Hexagonal Ti3Co2In3 from first principles

This crystal was modelled from Zr3Co2In3 (P-62m) by replacing Zr by Ti.

The geometry is from r2SCAN (our DFT code, 500 eV cutoff) under symmetry constraints. Values from the hybrid HSE06 (our DFT code), PBEsol (our DFT code) and the machine-learned potential MACE-MPA-0 follow a separate relaxation.

Computing times, on virtual CPUs of a shared AMD EPYC server
Method | k-points | One run
r2SCAN (our DFT code) | 6×6×12 | 69 s on 1 CPU
PBEsol (our DFT code) | 6×6×12 | 46 s on 1 CPU
r2SCAN (our DFT code, second run) | 6×6×12 | 50 s on 1 CPU
v2-sregTM (VASP) | 6×6×12 | not given
HSE06 (our DFT code) | 5×5×10 | 70 s on 6 CPUs
MACE-MPA-0 | n/a | under 1 s on 1 CPU
One run is the wall time to compute the 8-atom cell from scratch, at fixed geometry with those k-points, plus any analysis of its bands, orbitals and charges, which differs between methods.

The properties listed below are for a state with no moment on Co. HSE06 tends to make a metal's bands too wide and its moments too large, so a GGA is often nearer to measurement. The density of states is a broadened average over interpolated bands, and can be 20% or more from the value at the Fermi level itself.

Property | Method and value
Formation energy (eV/atom) | r2SCAN gives −0.257, HSE06 gives −0.159, PBEsol gives −0.303, MACE-MPA-0 gives −0.265
Volume per atom (Å³) | r2SCAN gives 16.41, HSE06 gives 16.24, PBEsol gives 16.08, MACE-MPA-0 gives 16.62
Bulk modulus (GPa) | PBEsol gives 136, MACE-MPA-0 gives 122
Density of states at E_F (states/eV per atom) | r2SCAN gives 0.49, HSE06 gives 0.20, PBEsol gives 0.56
Shear modulus (GPa) | PBEsol gives 70, MACE-MPA-0 gives 53
Debye temperature from elasticity (K) | PBEsol gives 393, MACE-MPA-0 gives 344

It has no band gap in r2SCAN, and the states at the Fermi level are mainly Ti d and Co d. It has none in HSE06 either.

At 0 K, r2SCAN finds no imaginary vibration at the zone centre.

data_Ti3Co2In3
_symmetry_space_group_name_H-M 'P-62m'
_symmetry_Int_Tables_number 189
_cell_length_a 7.055
_cell_length_b 7.055
_cell_length_c 3.045
_cell_angle_alpha 90
_cell_angle_beta 90
_cell_angle_gamma 120
loop_
_atom_site_label
_atom_site_fract_x
_atom_site_fract_y
_atom_site_fract_z
Co1 0.3333 0.6667 0.5
Ti1 0 0.5771 0
In1 0 0.2396 0.5